Relaxed structures: RuAl2

In RuAl2, a fraction x of the Al atoms was replaced by Ti. Every composition used one cell of 6 atoms with 4 of these sites, and the atoms and the lattice relaxed.

RuAl2 (started in I4/mmm), relaxed in rev-vdW-DF2 (VASP):
{"group": "Fmmm", "cell": {"a": 4.44, "b": 4.441, "c": 8.439}, "sites": [["Al", "8i", 0, 0, 0.3405], ["Ru", "4a", 0, 0, 0]]}

Ru2TiAl3 (Amm2), relaxed in PBEsol (our DFT code) (doubtful: it relaxed to a cell whose proportions differ from the given one's by over 8%):
{"group": "Amm2", "cell": {"a": 4.384, "b": 4.402, "c": 8.779}, "sites": [["Al", "2a", 0, 0, 0.659], ["Al", "2b", 0.5, 0, 0.1555], ["Al", "2b", 0.5, 0, 0.8409], ["Ru", "2a", 0, 0, 0.0001], ["Ru", "2b", 0.5, 0, 0.4985], ["Ti", "2a", 0, 0, 0.3461]]}

RuTiAl (I4mm), spin-polarized, relaxed in r2SCAN (our DFT code):
{"group": "I4mm", "cell": {"a": 3.098, "c": 9.181}, "sites": [["Al", "2a", 0, 0, 0.3448], ["Ru", "2a", 0, 0, 0.0004], ["Ti", "2a", 0, 0, 0.6548]]}

RuTiAl (I4mm), spin-polarized, relaxed in rev-vdW-DF2 (VASP):
{"group": "I4mm", "cell": {"a": 3.109, "c": 9.102}, "sites": [["Al", "2a", 0, 0, 0.3424], ["Ru", "2a", 0, 0, 0.0026], ["Ti", "2a", 0, 0, 0.655]]}

RuTiAl (I4mm), spin-polarized, relaxed in r2SCAN-L (VASP):
{"group": "I4mm", "cell": {"a": 3.125, "c": 9.095}, "sites": [["Al", "2a", 0, 0, 0.3438], ["Ru", "2a", 0, 0, 0.0002], ["Ti", "2a", 0, 0, 0.6559]]}

RuTiAl (I4mm), spin-polarized, relaxed in HSE06 (our DFT code):
{"group": "I4mm", "cell": {"a": 3.081, "c": 9.196}, "sites": [["Al", "2a", 0, 0, 0.3455], ["Ru", "2a", 0, 0, 0.0005], ["Ti", "2a", 0, 0, 0.654]]}

RuTiAl (I4mm), spin-polarized, relaxed in HISS (our DFT code):
{"group": "I4mm", "cell": {"a": 3.07, "c": 9.189}, "sites": [["Al", "2a", 0, 0, 0.6542], ["Ru", "2a", 0, 0, 0.9995], ["Ti", "2a", 0, 0, 0.3463]]}

RuTiAl (I4mm), spin-polarized, relaxed in LDA (SIESTA) (doubtful):
{"group": "I4mm", "cell": {"a": 3.085, "c": 8.933}, "sites": [["Al", "2a", 0, 0, 0.3403], ["Ru", "2a", 0, 0, 0.0054], ["Ti", "2a", 0, 0, 0.6544]]}

Ru2Ti3Al (Amm2), relaxed in r2SCAN (our DFT code):
{"group": "Amm2", "cell": {"a": 4.351, "b": 4.356, "c": 9.517}, "sites": [["Al", "2b", 0.5, 0, 0.8414], ["Ru", "2a", 0, 0, 0.0035], ["Ru", "2b", 0.5, 0, 0.5016], ["Ti", "2a", 0, 0, 0.3472], ["Ti", "2a", 0, 0, 0.6553], ["Ti", "2b", 0.5, 0, 0.151]]}

Ru2Ti3Al (Amm2), relaxed in PBEsol (our DFT code) (doubtful: it relaxed to a cell whose proportions differ from the given one's by over 8%):
{"group": "Amm2", "cell": {"a": 4.314, "b": 4.324, "c": 9.465}, "sites": [["Al", "2b", 0.5, 0, 0.8412], ["Ru", "2a", 0, 0, 0.0039], ["Ru", "2b", 0.5, 0, 0.5014], ["Ti", "2a", 0, 0, 0.3461], ["Ti", "2a", 0, 0, 0.6555], ["Ti", "2b", 0.5, 0, 0.1519]]}

RuTi2 (started in I4/mmm), relaxed in r2SCAN-L (VASP):
{"group": "Fmmm", "cell": {"a": 4.359, "b": 4.362, "c": 9.653}, "sites": [["Ru", "4a", 0, 0, 0], ["Ti", "8i", 0, 0, 0.3435]]}

RuTi2 (started in I4/mmm), relaxed in HISS (our DFT code):
{"group": "Fmmm", "cell": {"a": 4.315, "b": 4.323, "c": 9.632}, "sites": [["Ru", "4a", 0, 0, 0], ["Ti", "8i", 0, 0, 0.3451]]}
